Relaxed structures: LaRu2Al2B

In LaRu2Al2B, one Ru atom in 8 was replaced by Mn, Co or Pt. All runs used one cell of 24 atoms, in which the atoms and the lattice relaxed.

LaRu2Al2B (P4/mmm), relaxed in PBEsol (Quantum ESPRESSO):
{"group": "P4/mmm", "cell": {"a": 4.185, "c": 5.623}, "sites": [["Al", "2h", 0.5, 0.5, 0.2547], ["B", "1a", 0, 0, 0], ["La", "1b", 0, 0, 0.5], ["Ru", "2f", 0, 0.5, 0]]}

Mn substituting for Ru in LaRu2Al2B (P4/mmm), 1 in 8, spin-polarized, relaxed in PBEsol (Quantum ESPRESSO):
{"group": "Immm", "cell": {"a": 8.333, "b": 8.357, "c": 11.215}, "sites": [["Al", "8l", 0, 0.2499, 0.1272], ["Al", "8l", 0, 0.2563, 0.3738], ["B", "4e", 0.2419, 0.5, 0.5], ["B", "4f", 0.2499, 0, 0.5], ["La", "8m", 0.2477, 0, 0.251], ["Mn", "2b", 0, 0.5, 0.5], ["Ru", "2a", 0, 0, 0], ["Ru", "2c", 0, 0, 0.5], ["Ru", "2d", 0, 0.5, 0], ["Ru", "8n", 0.2493, 0.2508, 0.5]]}

Co substituting for Ru in LaRu2Al2B (P4/mmm), 1 in 8, relaxed in PBEsol (Quantum ESPRESSO):
{"group": "Immm", "cell": {"a": 8.289, "b": 8.314, "c": 11.297}, "sites": [["Al", "8l", 0, 0.2503, 0.1278], ["Al", "8l", 0, 0.256, 0.3729], ["B", "4e", 0.244, 0.5, 0.5], ["B", "4f", 0.2494, 0, 0.5], ["Co", "2b", 0, 0.5, 0.5], ["La", "8m", 0.2471, 0, 0.2509], ["Ru", "2a", 0, 0, 0], ["Ru", "2c", 0, 0, 0.5], ["Ru", "2d", 0, 0.5, 0], ["Ru", "8n", 0.2476, 0.2525, 0.5]]}

Pt substituting for Ru in LaRu2Al2B (P4/mmm), 1 in 8, relaxed in PBEsol (Quantum ESPRESSO):
{"group": "Immm", "cell": {"a": 8.344, "b": 8.346, "c": 11.353}, "sites": [["Al", "8m", 0.243, 0, 0.3692], ["Al", "8m", 0.2499, 0.5, 0.3723], ["B", "4g", 0, 0.2448, 0], ["B", "4h", 0, 0.2497, 0.5], ["La", "8l", 0, 0.2503, 0.2505], ["Pt", "2d", 0, 0.5, 0], ["Ru", "2a", 0, 0, 0], ["Ru", "2b", 0, 0.5, 0.5], ["Ru", "2c", 0, 0, 0.5], ["Ru", "8n", 0.2481, 0.2523, 0]]}
